Crystal record: ScPSe2Te2 (P-6m2)

ScPSe2Te2 was built from ScVSe2Te2 (P-6m2; itself made from MoSe2 by substitution) by replacing V by P.

How was it computed?
We optimised the atoms and lattice with plane-wave PBE+D3(BJ) in GPAW, keeping the symmetry.

Computing times, on virtual CPUs of a shared server
Method | k-points | One run
PBE+D3(BJ) (GPAW) | 12×12×3 | 3.5 min on 2 CPUs
One run is the wall time to compute the 6-atom cell from scratch, at fixed geometry with those k-points, plus any analysis of its bands, orbitals and charges, which differs between methods.

A machine-learned potential finds that this structure, once disturbed, distorts and gains at least 100 meV per atom. The density of states is a broadened average over interpolated bands, and can be 20% or more from the value at the Fermi level itself. The formation energy's elemental references include orthorhombic P.

Where are the atoms?
The crystal is hexagonal (P-6m2). Its primitive cell in extended XYZ format, in Å:
6
Lattice="3.6831 0 0 -1.8416 3.1897 0 0 0 12.0394" pbc="T T T"
Sc 1.842 1.063 6.02
P 0 2.126 0
Se 0 2.126 7.617
Se 0 2.126 4.423
Te 1.842 1.063 1.832
Te 1.842 1.063 10.207

What does the calculation predict?
Property | PBE+D3(BJ)
Formation energy (eV/atom) | −0.454
Volume per atom (Å³) | 23.57
Density of states at E_F (states/eV per atom) | 0.65

It has no band gap in PBE+D3(BJ), and the states at the Fermi level are mainly Te p and Se p.